Relaxed structures: Hg2Zn3S4Se

One point defect at a time was put into Hg2Zn3S4Se: S vacancy (site 2 of 4); Zn-on-Hg antisite (next to 4 S). The perfect cell has 30 atoms. Its lattice was held, and the atoms relaxed.

Hg2Zn3S4Se (Cm), relaxed in PBEsol (VASP):
{"group": "Cm", "cell": {"a": 6.864, "b": 3.963, "c": 16.51, "beta": 97.97}, "sites": [["Hg", "2a", 0.035, 0.5, 0.6052], ["Hg", "2a", 0.2305, 0.5, 0.1896], ["S", "2a", 0.0852, 0, 0.254], ["S", "2a", 0.178, 0.5, 0.036], ["S", "2a", 0.223, 0, 0.6692], ["S", "2a", 0.4506, 0.5, 0.8521], ["Se", "2a", 0.4821, 0, 0.4454], ["Zn", "2a", 0.1318, 0, 0.3945], ["Zn", "2a", 0.27, 0, 0.8101], ["Zn", "2a", 0.4973, 0.5, 0.9939]]}

A neutral S vacancy (site 2 of 4) in Hg2Zn3S4Se (Cm), 30-atom cell, relaxed in PBEsol (VASP):
29
Lattice="0 6.8641 0 -5.9445 3.4321 0 -1.9815 1.144 16.3507" pbc="T T T"
Zn -1.983 3.433 0.124
S -5.945 3.435 2.375
S -3.966 6.863 2.375
S -1.986 3.435 2.461
Zn -3.978 4.585 3.097
Zn -5.933 8.018 3.078
Zn -1.984 7.993 3.078
S -5.937 8.011 5.43
S -1.98 8 5.43
S -3.969 4.58 5.459
Hg -5.963 5.731 6.48
Hg -1.968 5.72 6.48
Hg -3.956 9.141 6.48
Se -5.995 5.749 9.154
Se -1.933 5.748 9.154
Se -3.963 9.096 9.154
Zn -3.964 4.577 9.561
Zn -1.982 1.145 10.141
Zn -5.945 8.009 10.141
S -5.944 8.009 12.412
S -1.982 8.008 12.412
Hg -5.447 3.718 13.085
Hg -2.475 3.717 13.087
Hg -3.962 6.29 13.085
S -5.912 3.448 15.698
S -2.012 3.45 15.7
S -3.961 6.828 15.698
Zn -7.923 4.576 16.338
Zn -5.943 8.005 16.338

A neutral Zn-on-Hg antisite (next to 4 S) in Hg2Zn3S4Se (Cm), 30-atom cell, relaxed in PBEsol (VASP):
30
Lattice="0 6.8641 0 -5.9445 3.4321 0 -1.9815 1.144 16.3507" pbc="T T T"
Zn -1.954 3.416 0.043
Zn -5.943 3.46 0.045
Zn -3.986 6.849 0.045
S -5.945 3.445 2.381
S -1.972 3.427 2.379
S -3.974 6.859 2.381
Zn -3.959 4.574 3.09
Zn -5.946 8.014 3.089
Zn -1.987 8.007 3.089
S -1.988 1.148 5.412
S -3.952 4.569 5.412
S -5.951 8.012 5.412
Hg -5.937 5.716 6.462
Hg -1.982 5.731 6.487
Hg -3.972 9.147 6.487
Se -5.927 5.71 9.103
Se -1.982 5.742 9.117
Se -3.982 9.142 9.117
Zn -1.979 1.175 9.968
Zn -3.942 4.564 9.968
Zn -5.97 7.99 9.968
S -1.981 1.291 12.287
S -3.837 4.503 12.287
S -6.071 7.935 12.287
Hg -5.944 3.432 13.216
Zn -1.981 3.432 13.195
Hg -3.963 6.864 13.216
S -1.979 3.431 15.564
S -5.943 3.431 15.746
S -3.961 6.863 15.746
